Relaxed structures: Sb2TaOsO8

In Sb2TaOsO8, every Sb atom was replaced by P, As or Bi. Each began in the structure of Sb2TaOsO8, and the atoms and the lattice relaxed within its symmetry.

Sb2TaOsO8 (I-4), spin-polarized, unstable to distortion according to a learned potential, relaxed in PBE (VASP):
{"group": "I-4", "cell": {"a": 5.267, "c": 11.245}, "sites": [["O", "8g", 0.1743, 0.745, 0.9129], ["O", "8g", 0.1834, 0.2566, 0.3375], ["Os", "2c", 0, 0.5, 0.25], ["Sb", "2b", 0, 0, 0.5], ["Sb", "2d", 0, 0.5, 0.75], ["Ta", "2a", 0, 0, 0]]}

As2TaOsO8 (I-4), held on the lattice of Sb2TaOsO8, spin-polarized, relaxed in PBE (VASP):
{"group": "I-4", "cell": {"a": 5.266, "c": 11.244}, "sites": [["As", "2b", 0, 0, 0.5], ["As", "2d", 0, 0.5, 0.75], ["O", "8g", 0.178, 0.7348, 0.9169], ["O", "8g", 0.1916, 0.2603, 0.3344], ["Os", "2c", 0, 0.5, 0.25], ["Ta", "2a", 0, 0, 0]]}
